Relaxed structures: CaPd2SiAs

In CaPd2SiAs, every Pd atom was replaced by Ni, Cu or Zn. Each began in the structure of CaPd2SiAs, and the atoms and the lattice relaxed within its symmetry.

CaPd2SiAs (I4mm), relaxed in PBEsol (our DFT code):
{"group": "I4mm", "cell": {"a": 4.182, "c": 10.065}, "sites": [["As", "2a", 0, 0, 0.6092], ["Ca", "2a", 0, 0, 0.0006], ["Pd", "4b", 0, 0.5, 0.2557], ["Si", "2a", 0, 0, 0.3743]]}

CaPd2SiAs (I4mm), relaxed in LDA (VASP):
{"group": "I4mm", "cell": {"a": 4.14, "c": 10.027}, "sites": [["As", "2a", 0, 0, 0.6088], ["Ca", "2a", 0, 0, 0.0006], ["Pd", "4b", 0, 0.5, 0.2556], ["Si", "2a", 0, 0, 0.375]]}

CaPd2SiAs (I4mm), relaxed in r2SCAN+rVV10 (VASP):
{"group": "I4mm", "cell": {"a": 4.181, "c": 10.201}, "sites": [["As", "2a", 0, 0, 0.6059], ["Ca", "2a", 0, 0, 0.0007], ["Pd", "4b", 0, 0.5, 0.2568], ["Si", "2a", 0, 0, 0.3753]]}

CaPd2SiAs (I4mm), relaxed in TM (VASP):
{"group": "I4mm", "cell": {"a": 4.151, "c": 10.212}, "sites": [["As", "2a", 0, 0, 0.6063], ["Ca", "2a", 0, 0, 0.0006], ["Pd", "4b", 0, 0.5, 0.2559], ["Si", "2a", 0, 0, 0.3768]]}

CaPd2SiAs (I4mm), relaxed in HSE06 (our DFT code):
{"group": "I4mm", "cell": {"a": 4.22, "c": 10.074}, "sites": [["As", "2a", 0, 0, 0.6083], ["Ca", "2a", 0, 0, 0.0007], ["Pd", "4b", 0, 0.5, 0.2561], ["Si", "2a", 0, 0, 0.3743]]}

CaNi2SiAs (I4mm), relaxed in LDA (VASP):
{"group": "I4mm", "cell": {"a": 3.939, "c": 9.612}, "sites": [["As", "2a", 0, 0, 0.6235], ["Ca", "2a", 0, 0, 0.9996], ["Ni", "4b", 0, 0.5, 0.2529], ["Si", "2a", 0, 0, 0.3667]]}

CaNi2SiAs (I4mm), relaxed in r2SCAN+rVV10 (VASP):
{"group": "I4mm", "cell": {"a": 3.989, "c": 9.737}, "sites": [["As", "2a", 0, 0, 0.6234], ["Ca", "2a", 0, 0, 0.9995], ["Ni", "4b", 0, 0.5, 0.2533], ["Si", "2a", 0, 0, 0.366]]}

CaNi2SiAs (I4mm), relaxed in TM (VASP):
{"group": "I4mm", "cell": {"a": 3.968, "c": 9.712}, "sites": [["As", "2a", 0, 0, 0.6222], ["Ca", "2a", 0, 0, 0.9995], ["Ni", "4b", 0, 0.5, 0.2529], ["Si", "2a", 0, 0, 0.3679]]}

CaCu2SiAs (I4mm), relaxed in PBEsol (our DFT code) (doubtful: two programs disagree under PBEsol):
{"group": "I4mm", "cell": {"a": 4.023, "c": 10.093}, "sites": [["As", "2a", 0, 0, 0.6122], ["Ca", "2a", 0, 0, 0.9991], ["Cu", "4b", 0, 0.5, 0.2551], ["Si", "2a", 0, 0, 0.3741]]}

CaCu2SiAs (I4mm), relaxed in LDA (VASP):
{"group": "I4mm", "cell": {"a": 3.982, "c": 10.016}, "sites": [["As", "2a", 0, 0, 0.6125], ["Ca", "2a", 0, 0, 0.9992], ["Cu", "4b", 0, 0.5, 0.2548], ["Si", "2a", 0, 0, 0.3742]]}

CaCu2SiAs (I4mm), relaxed in r2SCAN+rVV10 (VASP):
{"group": "I4mm", "cell": {"a": 4.045, "c": 10.138}, "sites": [["As", "2a", 0, 0, 0.6106], ["Ca", "2a", 0, 0, 0.9995], ["Cu", "4b", 0, 0.5, 0.2557], ["Si", "2a", 0, 0, 0.3739]]}

CaCu2SiAs (I4mm), relaxed in TM (VASP):
{"group": "I4mm", "cell": {"a": 4.013, "c": 10.093}, "sites": [["As", "2a", 0, 0, 0.612], ["Ca", "2a", 0, 0, 0.9992], ["Cu", "4b", 0, 0.5, 0.2544], ["Si", "2a", 0, 0, 0.3754]]}

CaCu2SiAs (I4mm), relaxed in HSE06 (our DFT code):
{"group": "I4mm", "cell": {"a": 4.08, "c": 10.196}, "sites": [["As", "2a", 0, 0, 0.6094], ["Ca", "2a", 0, 0, 0.9998], ["Cu", "4b", 0, 0.5, 0.2552], ["Si", "2a", 0, 0, 0.3759]]}

CaZn2SiAs (I4mm), unstable to distortion according to a learned potential, relaxed in PBEsol (our DFT code):
{"group": "I4mm", "cell": {"a": 4.043, "c": 11.369}, "sites": [["As", "2a", 0, 0, 0.6048], ["Ca", "2a", 0, 0, 0.9971], ["Si", "2a", 0, 0, 0.3785], ["Zn", "4b", 0, 0.5, 0.2576]]}

CaZn2SiAs (I4mm), unstable to distortion according to a learned potential, relaxed in LDA (VASP):
{"group": "I4mm", "cell": {"a": 4.001, "c": 11.257}, "sites": [["As", "2a", 0, 0, 0.6048], ["Ca", "2a", 0, 0, 0.9973], ["Si", "2a", 0, 0, 0.3784], ["Zn", "4b", 0, 0.5, 0.2575]]}

CaZn2SiAs (I4mm), unstable to distortion according to a learned potential, relaxed in r2SCAN+rVV10 (VASP):
{"group": "I4mm", "cell": {"a": 4.061, "c": 11.479}, "sites": [["As", "2a", 0, 0, 0.6051], ["Ca", "2a", 0, 0, 0.9993], ["Si", "2a", 0, 0, 0.3756], ["Zn", "4b", 0, 0.5, 0.2577]]}

CaZn2SiAs (I4mm), unstable to distortion according to a learned potential, relaxed in TM (VASP):
{"group": "I4mm", "cell": {"a": 4.022, "c": 11.408}, "sites": [["As", "2a", 0, 0, 0.6051], ["Ca", "2a", 0, 0, 0.9963], ["Si", "2a", 0, 0, 0.3791], ["Zn", "4b", 0, 0.5, 0.2575]]}

CaZn2SiAs (I4mm), unstable to distortion according to a learned potential, relaxed in HSE06 (our DFT code):
{"group": "I4mm", "cell": {"a": 4.118, "c": 11.468}, "sites": [["As", "2a", 0, 0, 0.6036], ["Ca", "2a", 0, 0, 0], ["Si", "2a", 0, 0, 0.3763], ["Zn", "4b", 0, 0.5, 0.2578]]}

CaCu2SiAs (I4mm), held on the lattice of CaPd2SiAs, relaxed in r2SCAN (our DFT code):
{"group": "I4mm", "cell": {"a": 4.191, "c": 10.217}, "sites": [["As", "2a", 0, 0, 0.611], ["Ca", "2a", 0, 0, 0.999], ["Cu", "4b", 0, 0.5, 0.257], ["Si", "2a", 0, 0, 0.3716]]}

CaCu2SiAs (I4mm), held on the lattice of CaPd2SiAs, relaxed in PBEsol (our DFT code):
{"group": "I4mm", "cell": {"a": 4.182, "c": 10.065}, "sites": [["As", "2a", 0, 0, 0.6139], ["Ca", "2a", 0, 0, 0.9986], ["Cu", "4b", 0, 0.5, 0.2559], ["Si", "2a", 0, 0, 0.3712]]}

CaCu2SiAs (I4mm), held on the lattice of CaPd2SiAs, relaxed in LDA (VASP):
{"group": "I4mm", "cell": {"a": 4.14, "c": 10.026}, "sites": [["As", "2a", 0, 0, 0.6142], ["Ca", "2a", 0, 0, 0.9985], ["Cu", "4b", 0, 0.5, 0.2557], ["Si", "2a", 0, 0, 0.3713]]}

CaCu2SiAs (I4mm), held on the lattice of CaPd2SiAs, relaxed in r2SCAN+rVV10 (VASP):
{"group": "I4mm", "cell": {"a": 4.181, "c": 10.201}, "sites": [["As", "2a", 0, 0, 0.6112], ["Ca", "2a", 0, 0, 0.999], ["Cu", "4b", 0, 0.5, 0.2567], ["Si", "2a", 0, 0, 0.3718]]}

CaCu2SiAs (I4mm), held on the lattice of CaPd2SiAs, relaxed in TM (VASP):
{"group": "I4mm", "cell": {"a": 4.151, "c": 10.211}, "sites": [["As", "2a", 0, 0, 0.6126], ["Ca", "2a", 0, 0, 0.9989], ["Cu", "4b", 0, 0.5, 0.2555], ["Si", "2a", 0, 0, 0.3731]]}

CaCu2SiAs (I4mm), held on the lattice of CaPd2SiAs, relaxed in HSE06 (our DFT code):
{"group": "I4mm", "cell": {"a": 4.221, "c": 10.069}, "sites": [["As", "2a", 0, 0, 0.6112], ["Ca", "2a", 0, 0, 0.9997], ["Cu", "4b", 0, 0.5, 0.2556], ["Si", "2a", 0, 0, 0.3734]]}
